Crystal record: Bi2As2Se3Te3 (Cm)

Bi2As2Se3Te3 was built from Bi2Sb2Se3Te3 (Cm; itself made from Sb2Te3 by substitution) by replacing Sb by As.

We optimised the atoms and lattice with plane-wave PBE+D3(BJ) in our DFT code, keeping the symmetry. For comparison we relaxed it with the machine-learned potential PET-OMat-S+D3(BJ).

Computing times, on virtual CPUs of a shared Intel Xeon (Granite Rapids) server
Method | k-points | One run
PBE+D3(BJ) (our DFT code) | 7×7×3 | 3.7 min on 2 CPUs
r2SCAN (VASP) | 7×7×3 | not given
PET-OMat-S+D3(BJ) | n/a | under 1 s on 1 CPU
One run is the wall time to compute the 10-atom cell from scratch, at fixed geometry with those k-points, plus any analysis of its bands, orbitals and charges, which differs between methods.

A machine-learned potential finds that this structure, once disturbed, distorts and gains at least 47 meV per atom.

The crystal is monoclinic (Cm). Its primitive cell in fractional coordinates:
a, b, c = 7.657, 7.657, 9.512 Å; α, β, γ = 94.48°, 94.48°, 30.4°
Se 0.8308 0.8308 0.3693
Se 0.4423 0.4423 0.6424
Se 0.6355 0.6355 0.9872
As 0.0168 0.0168 0.773
As 0.7519 0.7519 0.8207
Te 0.1722 0.1722 0.6428
Te 0.583 0.583 0.3762
Te 0.3662 0.3662 0.9863
Bi 0.9731 0.9731 0.2008
Bi 0.2282 0.2282 0.2014

Property | PBE+D3(BJ) | PET-OMat-S+D3(BJ)
Formation energy (eV/atom) | −0.105 | −0.100
Volume per atom (Å³) | 28.13 | 28.26

It has no band gap in PBE+D3(BJ).

At 0 K, PET-OMat-S+D3(BJ) finds almost no stiffness against one strain.